Relaxed structures: LiHS

One point defect at a time was put into LiHS: Li vacancy; H interstitial; Li interstitial. The perfect cell has 48 atoms. Its lattice was held, and the atoms relaxed.

A neutral Li vacancy in LiHS (Ama2), 48-atom cell, spin-polarized, relaxed in PBEsol:
{"group": "C2", "cell": {"a": 16.45, "b": 10.852, "c": 11.024, "beta": 132.08}, "sites": [["H", "4c", 0.0189, 0.732, 0.8956], ["H", "4c", 0.0908, 0.954, 0.1295], ["H", "4c", 0.1143, 0.4657, 0.1571], ["H", "4c", 0.1163, 0.7194, 0.3983], ["H", "4c", 0.1168, 0.2236, 0.8982], ["H", "4c", 0.1267, 0.2269, 0.414], ["H", "4c", 0.1287, 0.9704, 0.6516], ["H", "4c", 0.1306, 0.4748, 0.6661], ["Li", "2a", 0, 0.2438, 0], ["Li", "2b", 0, 0.2555, 0.5], ["Li", "2b", 0, 0.7498, 0.5], ["Li", "4c", 0.0011, 0.0033, 0.263], ["Li", "4c", 0.0042, 0.4918, 0.2546], ["Li", "4c", 0.2334, 0.7527, 0.2392], ["Li", "4c", 0.246, 0.9965, 0.9963], ["Li", "4c", 0.2488, 0.7451, 0.7489], ["Li", "4c", 0.2495, 0.0049, 0.5007], ["S", "4c", 0.0807, 0.6295, 0.9878], ["S", "4c", 0.1218, 0.6297, 0.4904], ["S", "4c", 0.1221, 0.8828, 0.2562], ["S", "4c", 0.1264, 0.1311, 0.9905], ["S", "4c", 0.128, 0.8849, 0.7413], ["S", "4c", 0.1286, 0.3714, 0.2518], ["S", "4c", 0.1286, 0.1384, 0.5036], ["S", "4c", 0.1314, 0.3841, 0.7523]]}

A neutral H interstitial in LiHS (Ama2), 48-atom cell, spin-polarized, relaxed in PBEsol:
49
Lattice="-5.4258 5.512 6.1045 5.4258 5.512 -6.1045 -5.4258 5.512 -6.1045" pbc="T T T"
Li -0.076 8.319 -9.114
H -2.721 8.606 -7.634
S -1.668 9.468 -7.629
Li -2.735 5.525 -6.103
Li 2.722 5.6 -6.09
Li -0.081 8.312 -6.144
Li -2.744 11.059 -6.13
Li -5.432 13.87 -6.093
S 1.262 4.281 -4.565
H -5.118 5.233 -4.636
S -1.437 7.02 -4.608
H -2.44 7.94 -4.57
S -4.164 9.793 -4.59
H -5.163 10.717 -4.616
S -4.156 4.278 -4.507
H 0.263 5.205 -4.545
S -6.848 7.013 -4.496
Li -0.006 8.357 -3.063
Li -2.703 11.112 -3.065
Li 2.682 5.548 -3.025
Li -2.644 5.636 -3.018
Li -5.353 8.345 -3.025
H -4.5 4.679 -1.906
H -2.405 3.19 -1.528
S -1.399 4.106 -1.526
H 0.264 5.957 -1.526
S 1.249 6.897 -1.525
S -3.723 7.293 -1.526
H -2.809 8.349 -1.537
H -7.824 8.642 -1.527
S -6.864 9.607 -1.526
S -1.305 9.79 -1.526
H -5.112 11.422 -1.529
S -4.16 12.395 -1.525
H -4.465 4.634 -1.135
Li -0.012 2.762 0.015
Li -2.639 5.641 -0.032
Li -5.352 8.346 -0.027
S -6.847 7.013 1.447
H -7.805 7.977 1.374
S -4.153 4.273 1.453
H -2.437 7.943 1.514
H -5.115 5.229 1.576
S -1.435 7.023 1.56
H -2.379 2.466 1.682
Li -5.438 8.275 3.039
Li -2.734 5.526 3.051
H -5.296 5.743 4.576
S -4.281 6.716 4.578

A neutral Li interstitial in LiHS (Ama2), 48-atom cell, relaxed in PBEsol:
49
Lattice="-5.4258 5.512 6.1045 5.4258 5.512 -6.1045 -5.4258 5.512 -6.1045" pbc="T T T"
Li -0.089 11.031 -9.125
H -2.326 8.698 -8.096
S -4.118 6.837 -7.566
S -1.39 9.62 -7.647
Li 2.717 5.519 -6.067
Li -2.619 5.568 -6.085
Li -5.393 8.297 -6.069
Li 0.032 8.257 -6.079
Li -2.706 11.034 -6.08
Li -5.44 13.749 -6.073
H -5.033 5.116 -5.152
S 1.247 4.224 -4.563
H 0.249 5.165 -4.588
H -5.099 10.733 -4.574
H 0.328 10.678 -4.572
H -2.395 13.444 -4.557
S -4.135 4.229 -4.55
S -6.813 6.93 -4.499
S -1.422 7.009 -4.53
H -2.424 7.945 -4.547
S -4.138 9.755 -4.55
H 3.108 7.851 -4.041
Li -2.583 5.524 -3.02
Li 2.534 5.518 -3.02
Li 0.023 8.324 -3.009
Li -5.372 8.406 -2.991
Li -8.152 11.031 -3.02
Li -2.649 11.032 -3.021
Li -5.379 13.658 -3.049
H -2.425 3.095 -1.501
S -1.423 4.032 -1.514
H 0.251 5.874 -1.455
S -4.134 6.811 -1.49
S 1.248 6.817 -1.48
H -7.847 8.619 -1.478
H -2.399 8.619 -1.489
S -6.867 9.579 -1.502
S -1.417 9.591 -1.456
H -5.099 11.331 -1.471
S -4.139 12.31 -1.494
H -5.039 5.912 -0.909
Li -2.622 5.472 0.042
Li -5.437 8.312 0.031
S -4.116 4.201 1.526
S -6.841 6.96 1.52
H -2.423 7.93 1.543
S -1.443 6.97 1.564
Li -5.401 8.229 3.074
H -5.1 5.87 4.642
